Crystal record: Sn2Zn2S2TeSe (Pm)

Sn2Zn2S2TeSe was modelled from SnGeSSe (Pmn21; itself made from GeSe by substitution) by replacing 50% of the Se by Te in an ordered pattern, then replacing Ge by Zn.

r2SCAN+rVV10: meta-GGA DFT (our DFT code), gave the structure
HSE06: hybrid DFT (VASP), at the r2SCAN+rVV10 geometry
rVV10: plane-wave DFT (our DFT code), relaxed for itself

Computing times, on virtual CPUs of a shared Intel Xeon server
Method | k-points | One run
r2SCAN+rVV10 (our DFT code) | 6×2×6 | 1.8 min on 1 CPU
rVV10 (our DFT code) | 6×2×6 | 89 s on 1 CPU
HSE06 (VASP) | 4×1×3 | not given
One run is the wall time to compute the 8-atom cell from scratch, at fixed geometry with those k-points, plus any analysis of its bands, orbitals and charges, which differs between methods.

An atom moved by 2.0 Å as the cell relaxed, so its bonds may not be those that it was built with. Spin-orbit coupling is left out of the properties listed below, though the crystal holds Te. The formation energy's elemental references include the S8 molecule.

The crystal is monoclinic (Pm). Its primitive cell in extended XYZ format, in Å:
8
Lattice="4.0773 0 0 0 12.323 -0.0282 0 -0.0073 4.165" pbc="T T T"
S 0 11.255 1.385
S 2.039 1.186 3.499
Zn 0 6.018 1.546
Zn 2.039 6.041 3.634
Te 2.039 7.734 1.551
Se 0 4.566 3.621
Sn 2.039 10.956 3.762
Sn 0 1.499 1.714

Property | r2SCAN+rVV10 | HSE06 | rVV10
Band gap (eV) | 0.80 | 1.32 | 0.36
Formation energy (eV/atom) | −0.504 | n/a | −0.471
Volume per atom (Å³) | 26.16 | n/a | 26.98
Harmonic-mean electron mass (m_e) | 0.279 | n/a | 0.258
Harmonic-mean hole mass (m_e) | 0.26 | n/a | 0.24

In r2SCAN+rVV10 the gap is indirect; the valence edge is mainly S p and Sn s; the conduction edge is mainly Zn s.

At 0 K, r2SCAN+rVV10 finds no imaginary vibration at the zone centre, though rVV10 finds a vibration that is very soft or unstable.